Relaxed structures: Cu5Al

In Cu5Al, every Cu atom was replaced by Ru, Ag or Au. Each began in the structure of Cu5Al, and the atoms and the lattice relaxed within its symmetry.

Cu5Al (P-62m), relaxed in r2SCAN+SOC:
{"group": "P-62m", "cell": {"a": 4.432, "c": 4.177}, "sites": [["Al", "1a", 0, 0, 0], ["Cu", "2c", "1/3", "2/3", 0], ["Cu", "3g", 0, 0.6647, 0.5]]}

Ru5Al (P-62m), relaxed in r2SCAN:
{"group": "P-62m", "cell": {"a": 4.673, "c": 4.317}, "sites": [["Al", "1a", 0, 0, 0], ["Ru", "2c", "1/3", "2/3", 0], ["Ru", "3g", 0, 0.6685, 0.5]]}

Ru5Al (P-62m), relaxed in PBEsol:
{"group": "P-62m", "cell": {"a": 4.653, "c": 4.302}, "sites": [["Al", "1a", 0, 0, 0], ["Ru", "2c", "1/3", "2/3", 0], ["Ru", "3g", 0, 0.668, 0.5]]}

Ru5Al (P-62m), relaxed in r2SCAN+SOC:
{"group": "P-62m", "cell": {"a": 4.673, "c": 4.318}, "sites": [["Al", "1a", 0, 0, 0], ["Ru", "2c", "1/3", "2/3", 0], ["Ru", "3g", 0, 0.6685, 0.5]]}

Ag5Al (P-62m), relaxed in r2SCAN+SOC:
{"group": "P-62m", "cell": {"a": 4.981, "c": 4.699}, "sites": [["Ag", "2c", "1/3", "2/3", 0], ["Ag", "3g", 0, 0.6743, 0.5], ["Al", "1a", 0, 0, 0]]}

Au5Al (P-62m), relaxed in r2SCAN+SOC:
{"group": "P-62m", "cell": {"a": 5.017, "c": 4.642}, "sites": [["Al", "1a", 0, 0, 0], ["Au", "2c", "1/3", "2/3", 0], ["Au", "3g", 0, 0.6783, 0.5]]}

Ru5Al (P-62m), held on the lattice of Cu5Al, relaxed in r2SCAN:
{"group": "P-62m", "cell": {"a": 4.432, "c": 4.177}, "sites": [["Al", "1a", 0, 0, 0], ["Ru", "2c", "1/3", "2/3", 0], ["Ru", "3g", 0, 0.6703, 0.5]]}

Ru5Al (P-62m), held on the lattice of Cu5Al, relaxed in PBEsol:
{"group": "P-62m", "cell": {"a": 4.42, "c": 4.161}, "sites": [["Al", "1a", 0, 0, 0], ["Ru", "2c", "1/3", "2/3", 0], ["Ru", "3g", 0, 0.6701, 0.5]]}

Ru5Al (P-62m), held on the lattice of Cu5Al, relaxed in r2SCAN+SOC:
{"group": "P-62m", "cell": {"a": 4.432, "c": 4.177}, "sites": [["Al", "1a", 0, 0, 0], ["Ru", "2c", "1/3", "2/3", 0], ["Ru", "3g", 0, 0.6703, 0.5]]}
